Relaxed structures: Zr2TaC

One point defect at a time was put into Zr2TaC: C vacancy; Zr vacancy; Ta interstitial. The perfect cell has 32 atoms. Its lattice was held, and the atoms relaxed.

Zr2TaC (P63/mmc), relaxed in r2SCAN (VASP):
{"group": "P6_3/mmc", "cell": {"a": 3.217, "c": 15.492}, "sites": [["C", "2a", 0, 0, 0], ["Ta", "2d", "1/3", "2/3", 0.75], ["Zr", "4f", "1/3", "2/3", 0.0862]]}

A neutral C vacancy in Zr2TaC (P63/mmc), 32-atom cell, relaxed in r2SCAN (VASP):
{"group": "P-3m1", "cell": {"a": 6.434, "c": 15.492}, "sites": [["C", "1b", 0, 0, 0.5], ["C", "3e", 0, 0.5, 0], ["C", "3f", 0, 0.5, 0.5], ["Ta", "2d", "1/3", "2/3", 0.2481], ["Ta", "6i", 0.1566, 0.3133, 0.7506], ["Zr", "2d", "1/3", "2/3", 0.5878], ["Zr", "2d", "1/3", "2/3", 0.9147], ["Zr", "6i", 0.1668, 0.3335, 0.4143], ["Zr", "6i", 0.1705, 0.341, 0.0888]]}

A neutral C vacancy in Zr2TaC (P63/mmc), 32-atom cell, relaxed in PBEsol (VASP):
{"group": "P-3m1", "cell": {"a": 6.362, "c": 15.363}, "sites": [["C", "1b", 0, 0, 0.5], ["C", "3e", 0, 0.5, 0], ["C", "3f", 0, 0.5, 0.5], ["Ta", "2d", "1/3", "2/3", 0.2478], ["Ta", "6i", 0.1582, 0.3163, 0.7506], ["Zr", "2d", "1/3", "2/3", 0.5878], ["Zr", "2d", "1/3", "2/3", 0.9141], ["Zr", "6i", 0.1667, 0.3334, 0.4138], ["Zr", "6i", 0.1701, 0.3402, 0.0889]]}

A neutral Zr vacancy in Zr2TaC (P63/mmc), 32-atom cell, relaxed in r2SCAN (VASP):
{"group": "P3m1", "cell": {"a": 6.434, "c": 15.492}, "sites": [["C", "1b", "1/3", "2/3", 0.0023], ["C", "1b", "1/3", "2/3", 0.5014], ["C", "3d", 0.3328, 0.1664, 0.5009], ["C", "3d", 0.3505, 0.1753, 0.9949], ["Ta", "1a", 0, 0, 0.753], ["Ta", "1c", "2/3", "1/3", 0.2494], ["Ta", "3d", 0.029, 0.5145, 0.7502], ["Ta", "3d", 0.1825, 0.365, 0.2525], ["Zr", "1a", 0, 0, 0.4113], ["Zr", "1c", "2/3", "1/3", 0.5887], ["Zr", "1c", "2/3", "1/3", 0.9057], ["Zr", "3d", 0.0005, 0.5003, 0.4158], ["Zr", "3d", 0.1639, 0.3278, 0.9172], ["Zr", "3d", 0.166, 0.3321, 0.5869], ["Zr", "3d", 0.5048, 0.0095, 0.0821]]}

A neutral Zr vacancy in Zr2TaC (P63/mmc), 32-atom cell, relaxed in PBEsol (VASP):
{"group": "P3m1", "cell": {"a": 6.362, "c": 15.363}, "sites": [["C", "1b", "1/3", "2/3", 0.0018], ["C", "1b", "1/3", "2/3", 0.5013], ["C", "3d", 0.3326, 0.1663, 0.5008], ["C", "3d", 0.3489, 0.1745, 0.9954], ["Ta", "1a", 0, 0, 0.7527], ["Ta", "1c", "2/3", "1/3", 0.2497], ["Ta", "3d", 0.0265, 0.5133, 0.7505], ["Ta", "3d", 0.1817, 0.3635, 0.2517], ["Zr", "1a", 0, 0, 0.411], ["Zr", "1c", "2/3", "1/3", 0.5884], ["Zr", "1c", "2/3", "1/3", 0.9061], ["Zr", "3d", 0.0003, 0.5002, 0.4153], ["Zr", "3d", 0.1644, 0.3287, 0.9169], ["Zr", "3d", 0.1661, 0.3322, 0.5871], ["Zr", "3d", 0.5041, 0.0082, 0.0831]]}

A neutral Ta interstitial in Zr2TaC (P63/mmc), 32-atom cell, relaxed in r2SCAN (VASP):
{"group": "P-6", "cell": {"a": 6.434, "c": 15.492}, "sites": [["C", "2h", "1/3", "2/3", 0.2475], ["C", "6l", 0.333, 0.162, 0.2466], ["Ta", "1b", 0, 0, 0.5], ["Ta", "1d", "1/3", "2/3", 0.5], ["Ta", "1e", "2/3", "1/3", 0], ["Ta", "3j", 0.1329, 0.3097, 0], ["Ta", "3k", 0.4408, 0.104, 0.5], ["Zr", "2g", 0, 0, 0.1629], ["Zr", "2i", "2/3", "1/3", 0.3246], ["Zr", "6l", 0.0021, 0.5054, 0.1601], ["Zr", "6l", 0.1596, 0.826, 0.3336]]}

A neutral Ta interstitial in Zr2TaC (P63/mmc), 32-atom cell, relaxed in PBEsol (VASP):
{"group": "P-6", "cell": {"a": 6.362, "c": 15.363}, "sites": [["C", "2h", "1/3", "2/3", 0.2473], ["C", "6l", 0.3327, 0.1613, 0.2462], ["Ta", "1b", 0, 0, 0.5], ["Ta", "1d", "1/3", "2/3", 0.5], ["Ta", "1e", "2/3", "1/3", 0], ["Ta", "3j", 0.1335, 0.3133, 0], ["Ta", "3k", 0.4394, 0.1035, 0.5], ["Zr", "2g", 0, 0, 0.1623], ["Zr", "2i", "2/3", "1/3", 0.3254], ["Zr", "6l", 0.002, 0.5055, 0.1601], ["Zr", "6l", 0.1593, 0.8257, 0.3339]]}
